Relaxed structures: GaS

In a sheet of GaS, one Ga atom in 18 was replaced by Si, Ge or Pb. All runs used one cell of 36 atoms, in which the atoms and the in-plane lattice relaxed.

Si substituting for Ga in a sheet of GaS, 1 in 18, spin-polarized, relaxed in PBEsol:
36
Lattice="10.694 0 0 -5.347 9.2612 0 0 0 17.6244" pbc="T T F"
S 7.129 2.06 6.49
S -1.784 5.144 6.49
S 5.348 5.144 6.49
S 1.782 5.155 6.472
S 0.008 8.227 6.472
S 3.556 8.227 6.472
S 0.079 2.012 6.596
S 3.485 2.012 6.596
S -3.565 8.324 6.596
Si 1.782 1.029 7.563
Ga 5.386 0.986 7.609
Ga 8.873 0.986 7.609
Ga 7.129 4.116 7.591
Ga 0.018 4.171 7.609
Ga 3.547 4.171 7.609
Ga -1.726 7.191 7.609
Ga 1.782 7.203 7.59
Ga 5.29 7.191 7.609
Ga 1.782 1.029 9.981
Ga 5.368 1.009 10.032
Ga 8.891 1.009 10.032
Ga 0.007 4.144 10.032
Ga 3.558 4.144 10.032
Ga 7.129 4.116 10.021
Ga -1.755 7.195 10.032
Ga 1.782 7.203 10.03
Ga 5.319 7.195 10.032
S 0.01 2.052 11.054
S 3.555 2.052 11.054
S 7.129 2.063 11.122
S -1.787 5.143 11.122
S 5.351 5.143 11.122
S 1.782 5.152 11.139
S -3.565 8.244 11.054
S 0.006 8.229 11.139
S 3.559 8.229 11.139

Ge substituting for Ga in a sheet of GaS, 1 in 18, spin-polarized, relaxed in PBEsol:
36
Lattice="10.7438 0 0 -5.3719 9.3044 0 0 0 17.6244" pbc="T T F"
S -0.087 2.118 6.471
S 3.668 2.118 6.471
S 7.163 2.067 6.514
S -1.79 5.169 6.514
S 1.791 5.167 6.522
S 5.371 5.169 6.514
S -3.581 8.17 6.471
S -0.002 8.272 6.522
S 3.583 8.272 6.522
Ge 1.791 1.034 7.462
Ga 5.387 1.036 7.605
Ga 8.938 1.036 7.605
Ga -0.009 4.147 7.605
Ga 3.59 4.147 7.605
Ga 7.163 4.135 7.593
Ga -1.785 7.223 7.605
Ga 1.791 7.237 7.596
Ga 5.366 7.223 7.605
Ga 5.373 1.035 10.039
Ga 8.952 1.035 10.039
Ga -0.001 4.135 10.039
Ga 3.583 4.135 10.039
Ga 7.163 4.135 10.03
Ga -1.791 7.236 10.039
Ga 1.791 7.237 10.033
Ga 5.372 7.236 10.039
Ga 1.791 1.034 10.055
S -0.01 2.074 11.127
S 3.591 2.074 11.127
S 7.163 2.069 11.118
S -1.792 5.168 11.118
S 1.791 5.17 11.116
S 5.373 5.168 11.118
S -3.581 8.259 11.127
S 0 8.27 11.116
S 3.581 8.27 11.116

Pb substituting for Ga in a sheet of GaS, 1 in 18, spin-polarized, relaxed in PBEsol:
36
Lattice="10.8102 0 0 -5.4051 9.3619 0 0 0 17.6244" pbc="T T F"
S -0.237 2.217 6.319
S 3.841 2.217 6.319
S -3.603 8.048 6.319
S 7.207 2.075 6.541
S -1.797 5.204 6.541
S 1.802 5.188 6.548
S 5.4 5.204 6.541
S -0.011 8.328 6.548
S 3.615 8.328 6.548
Pb 1.802 1.04 7.517
Ga 5.403 1.071 7.585
Ga 9.011 1.071 7.585
Ga -0.025 4.143 7.585
Ga 3.629 4.143 7.585
Ga 7.207 4.161 7.593
Ga -1.83 7.268 7.585
Ga 1.802 7.281 7.591
Ga 5.433 7.268 7.585
Ga 5.383 1.053 10.033
Ga 9.031 1.053 10.033
Ga 0 4.135 10.033
Ga 3.604 4.135 10.033
Ga 7.207 4.161 10.025
Ga -1.824 7.294 10.033
Ga 1.802 7.281 10.019
Ga 5.428 7.294 10.033
Ga 1.802 1.04 10.355
S 7.207 2.075 11.083
S -1.797 5.204 11.083
S 1.802 5.195 11.083
S 5.4 5.204 11.083
S -0.005 8.325 11.083
S 3.608 8.325 11.083
S -0.077 2.125 11.236
S 3.68 2.125 11.236
S -3.603 8.233 11.236
